Relaxed structures: BaNiO3

In BaNiO3, one Ni atom in 6 was replaced by Be, Zr or Ta. All runs used one cell of 30 atoms, in which the atoms and the lattice relaxed.

Be substituting for Ni in BaNiO3 (P63/mmc), 1 in 6, spin-polarized, relaxed in r2SCAN (doubtful: the result may have an error that comes from the set-up or the analysis):
30
Lattice="2.8106 -4.9462 -4.6801 -5.7111 -0.0145 -4.7174 2.8016 4.9014 -4.6414" pbc="T T T"
Ni -0.165 -0.044 -11.84
O 1.165 -0.701 -10.654
O -1.324 -0.757 -10.555
O -0.103 1.412 -10.626
Ni -0.067 -0.017 -9.425
Be -2.605 4.371 -9.367
O -1.825 -4.285 -8.483
Ba -2.922 -1.683 -8.173
Ba 2.782 -1.662 -8.249
O -0.05 -1.454 -8.217
O -1.301 0.688 -8.218
O 1.18 0.707 -8.23
Ba -0.034 3.246 -8.151
O -2.872 3.343 -8.167
O 4.174 0.688 -8.069
Ni -0.057 -0.021 -7.026
Ba -0.02 -3.291 -5.855
O 2.886 -3.337 -5.941
O -4.399 -0.82 -5.93
Ba -2.888 1.642 -5.897
O -1.298 -0.734 -5.821
O 1.175 -0.74 -5.821
O -0.051 1.429 -5.841
Ba 2.772 1.57 -5.778
O 1.668 4.302 -5.577
Ni -0.062 -0.002 -4.626
O 1.214 0.712 -3.496
O -0.073 -1.406 -3.405
O -1.288 0.749 -3.418
Ni 0.013 0.065 -2.211

Be substituting for Ni in BaNiO3 (P63/mmc), 1 in 6, spin-polarized, relaxed in PBEsol (doubtful: the result may have an error that comes from the set-up or the analysis):
30
Lattice="2.7311 -4.9088 -4.7257 -5.6598 -0.051 -4.7909 2.7256 4.7974 -4.6139" pbc="T T T"
Ni -0.267 -0.116 -11.907
O 1.083 -0.799 -10.702
O -0.15 1.319 -10.679
O -1.391 -0.836 -10.579
Ni -0.125 -0.094 -9.477
Be -2.676 4.281 -9.422
O -1.834 -4.304 -8.561
Ba -2.93 -1.755 -8.27
Ba 2.693 -1.696 -8.273
O -0.11 -1.516 -8.256
O -1.353 0.623 -8.264
O 1.115 0.641 -8.29
O -2.933 3.245 -8.198
Ba -0.11 3.164 -8.118
O 4.006 0.677 -7.978
Ni -0.11 -0.08 -7.076
O 2.765 -3.29 -6.099
O -4.363 -0.817 -6.021
O -1.332 -0.785 -5.856
O 1.134 -0.779 -5.879
O -0.103 1.373 -5.905
Ba -2.923 1.564 -5.932
Ba -0.005 -3.307 -5.835
Ba 2.708 1.519 -5.818
O 1.597 4.15 -5.615
Ni -0.091 -0.045 -4.676
O 1.192 0.675 -3.569
O -0.082 -1.436 -3.458
O -1.307 0.698 -3.476
Ni -0.001 0.059 -2.252

Zr substituting for Ni in BaNiO3 (P63/mmc), 1 in 6, relaxed in r2SCAN:
{"group": "R-3", "cell": {"a": 9.897, "c": 14.684}, "sites": [["Ba", "18f", 0.0016, 0.343, 0.9095], ["Ni", "3b", 0, 0, 0.5], ["Ni", "6c", 0, 0, 0.1737], ["Ni", "6c", 0, 0, 0.3371], ["O", "18f", 0.0008, 0.8552, 0.5814], ["O", "18f", 0.0009, 0.1447, 0.7447], ["O", "18f", 0.0011, 0.1559, 0.096], ["Zr", "3a", 0, 0, 0]]}

Zr substituting for Ni in BaNiO3 (P63/mmc), 1 in 6, relaxed in PBEsol:
{"group": "R-3", "cell": {"a": 9.786, "c": 14.662}, "sites": [["Ba", "18f", 0.0016, 0.3432, 0.9086], ["Ni", "3b", 0, 0, 0.5], ["Ni", "6c", 0, 0, 0.1729], ["Ni", "6c", 0, 0, 0.3368], ["O", "18f", 0.001, 0.8537, 0.5815], ["O", "18f", 0.0011, 0.1463, 0.7452], ["O", "18f", 0.0011, 0.1578, 0.0957], ["Zr", "3a", 0, 0, 0]]}

Ta substituting for Ni in BaNiO3 (P63/mmc), 1 in 6, spin-polarized, relaxed in r2SCAN:
{"group": "R-3", "cell": {"a": 9.882, "c": 14.568}, "sites": [["Ba", "18f", 0.0017, 0.3429, 0.9114], ["Ni", "3b", 0, 0, 0.5], ["Ni", "6c", 0, 0, 0.1717], ["Ni", "6c", 0, 0, 0.336], ["O", "18f", 0.0002, 0.1553, 0.0869], ["O", "18f", 0.0007, 0.1465, 0.7458], ["O", "18f", 0.0009, 0.8549, 0.5819], ["Ta", "3a", 0, 0, 0]]}

Ta substituting for Ni in BaNiO3 (P63/mmc), 1 in 6, spin-polarized, relaxed in PBEsol:
{"group": "R-3", "cell": {"a": 9.77, "c": 14.538}, "sites": [["Ba", "18f", 0.0017, 0.3432, 0.9103], ["Ni", "3b", 0, 0, 0.5], ["Ni", "6c", 0, 0, 0.1709], ["Ni", "6c", 0, 0, 0.3356], ["O", "18f", 0.0003, 0.1574, 0.0871], ["O", "18f", 0.0009, 0.1481, 0.7466], ["O", "18f", 0.0011, 0.8533, 0.5821], ["Ta", "3a", 0, 0, 0]]}
